Na4CdHgSn2Se8 (P-42m)

Na4CdHgSn2Se8 was modelled from K2HgSnSe4 (I-42m) by replacing K by Na, then replacing 50% of the Hg by Cd in an ordered pattern.

Method
Structure relaxed by HSE06 in the program VASP. Also run on that structure: r2SCAN+rVV10 (VASP). Relaxed separately: r2SCAN (VASP) and the machine-learned potential PET-OMAD-S.

Computing times, on virtual CPUs of a shared Intel Xeon server
Method | k-points | One run
HSE06 (VASP) | 3×3×3 | 11 min on 16 CPUs
r2SCAN (VASP) | 4×4×4 | 2.8 min on 4 CPUs
r2SCAN+rVV10 (VASP) | 4×4×4 | 8 min on 2 CPUs
HLE17 (VASP) | 4×4×4 | 6 min on 2 CPUs
DD-RSH-CAM (VASP) | 2×2×2 | 5.7 min on 8 CPUs
PET-OMAD-S | n/a | under 1 s on 1 CPU
One run is the wall time to compute the 16-atom cell from scratch, at fixed geometry with those k-points, plus any analysis of its bands, orbitals and charges, which differs between methods. One run of DD-RSH-CAM (VASP) leaves out the run for its permittivity. Semilocal runs correct the energies, forces and stresses of HSE06 (VASP) for a coarse k-mesh, and a single run's time leaves them out.

Spin-orbit coupling is left out of the properties listed below, though the crystal holds Hg. The HSE06 k-mesh is coarse, which can put its gap about 0.05 eV off.

Structure
The crystal is tetragonal, P-42m (No. 111), with a = 7.742 Å, c = 6.896 Å. Its sites are Na 2e (0, 1/2, 0), 2f (0, 1/2, 1/2); Se 4n (0.180, 0.180, 0.269), 4n (0.319, 0.681, 0.229); Sn 1c (0, 0, 1/2), 1d (1/2, 1/2, 0); Cd 1a (0, 0, 0); Hg 1b (1/2, 1/2, 1/2). Hg has 4 Se at 2.73 Å.

Properties
Property | Method and value
Band gap (eV) | HSE06 gives 2.14, r2SCAN gives 1.69, r2SCAN+rVV10 gives 1.71
Formation energy (eV/atom) | HSE06 gives −0.764, r2SCAN gives −0.803, PET-OMAD-S gives −0.659
Volume per atom (Å³) | HSE06 gives 25.83, r2SCAN gives 25.67, PET-OMAD-S gives 24.53
Bulk modulus (GPa) | PET-OMAD-S gives 28
Harmonic-mean electron mass (m_e) | r2SCAN gives 0.233
Harmonic-mean hole mass (m_e) | r2SCAN gives 0.74

In HSE06 the gap is indirect. LDA in the program GPAW disagrees on the band gap, giving 1.08 eV.

Stability
At 0 K, PET-OMAD-S finds no imaginary vibration in a supercell of 32 atoms.